Monoclinic Sc3HfTi4N8 from first principles

Sc3HfTi4N8 was built from Sc3Hf5N8 (R-3m) by replacing 80% of the Hf by Ti in an ordered pattern.

VASP relaxed the cell in r2SCAN, with PBE PAW potentials (N, Sc_sv, Ti_sv, Hf_pv), a 520 eV cutoff, Gaussian smearing of 0.1 eV. A copy was also relaxed with PBEsol (GPAW) and the machine-learned potential SevenNet-0.

Computing times, on virtual CPUs of a shared Intel Xeon server
Method | k-points | One run
r2SCAN (VASP) | 6×6×6 | not given
PBEsol (GPAW) | 6×6×6 | 12 min on 8 CPUs
SevenNet-0 | n/a | under 1 s on 1 CPU
One run is the wall time to compute the 16-atom cell from scratch, at fixed geometry with those k-points, plus any analysis of its bands, orbitals and charges, which differs between methods.

The density of states is a broadened average over interpolated bands, and can be 20% or more from the value at the Fermi level itself.

The crystal is monoclinic (C2/m). Its primitive cell in POSCAR format:
Sc3HfTi4N8
1.0
3.0898 1.783 5.0622
-3.0887 1.7833 5.0614
0.0008 -3.5673 5.0622
N Sc Ti Hf
8 3 4 1
Direct
0.2515 0.2577 0.2515
0.7485 0.7423 0.7485
0.75 0.2587 0.75
0.25 0.7413 0.25
0.7531 0.7469 0.2554
0.2469 0.2531 0.7446
0.2554 0.7469 0.7531
0.7446 0.2531 0.2469
0 0 0.5
0.5 0 0
0 0.5 0
0 0 0
0.5 0.5 0.5
0.5 0.5 0
0 0.5 0.5
0.5 0 0.5

At 0 K, SevenNet-0 finds no imaginary vibration at the zone centre. Its r2SCAN energy of mixing from Sc3Hf5N8 and Sc3Ti5N8 in the R-3m structure is +10 meV/atom.

Property | Method and value
Formation energy (eV/atom) | r2SCAN gives −2.066, PBEsol gives −1.973, SevenNet-0 gives −1.859
Volume per atom (Å³) | r2SCAN gives 10.46, PBEsol gives 10.22, SevenNet-0 gives 10.59
Bulk modulus (GPa) | SevenNet-0 gives 247
Density of states within 0.4 eV of E_F (states/eV per atom) | r2SCAN gives 0.35, PBEsol gives 0.34

It has no band gap in r2SCAN, and the states at the Fermi level are mainly Ti d.